Computed properties of La2FeAlS6 (Fm-3m)

La2FeAlS6 was built from La2FeAlO6 (Fm-3m; itself made from LaAlO3 by substitution) by replacing O by S.

How was it computed?
VASP relaxed the cell in PBEsol, with PBE PAW potentials (Al, S, Fe, La), a 520 eV cutoff, Gaussian smearing of 0.1 eV. That geometry also served for r2SCAN+rVV10 (VASP).

Computing times, on virtual CPUs of a shared Intel Xeon server
Method | k-points | One run
PBEsol (VASP) | 6×6×6 | 3 min on 2 CPUs
r2SCAN+rVV10 (VASP) | 6×6×6 | 59 min on 1 CPU
One run is the wall time to compute the 10-atom cell from scratch, at fixed geometry with those k-points, plus any analysis of its bands, orbitals and charges, which differs between methods.

A machine-learned potential finds that this structure, once disturbed, distorts and gains at least 131 meV per atom. The formation energy's elemental references include the S8 molecule. The density of states is a broadened average over interpolated bands, and can be 20% or more from the value at the Fermi level itself. The spins were started parallel, and another order may lie lower.

Where are the atoms?
The crystal is cubic (Fm-3m). Its primitive cell in extended XYZ format, in Å:
10
Lattice="0 4.5552 4.5552 4.5552 0 4.5552 4.5552 4.5552 0" pbc="T T T"
S 4.555 2.24 4.555
S 4.555 4.555 2.24
S 2.24 4.555 4.555
S 4.555 6.87 4.555
S 4.555 4.555 6.87
S 6.87 4.555 4.555
Al 4.555 4.555 4.555
Fe 0 0 0
La 2.278 2.278 2.278
La 6.833 6.833 6.833

What does the calculation predict?
Property | Method and value
Formation energy (eV/atom) | PBEsol gives −1.272
Spin moment per atom (μB) | PBEsol gives 0.20, r2SCAN+rVV10 gives 0.42
Volume per atom (Å³) | PBEsol gives 18.90
Density of states at E_F (states/eV per atom) | PBEsol gives 0.53, r2SCAN+rVV10 gives 0.45

It has no band gap in PBEsol, and the states at the Fermi level are mainly Fe d.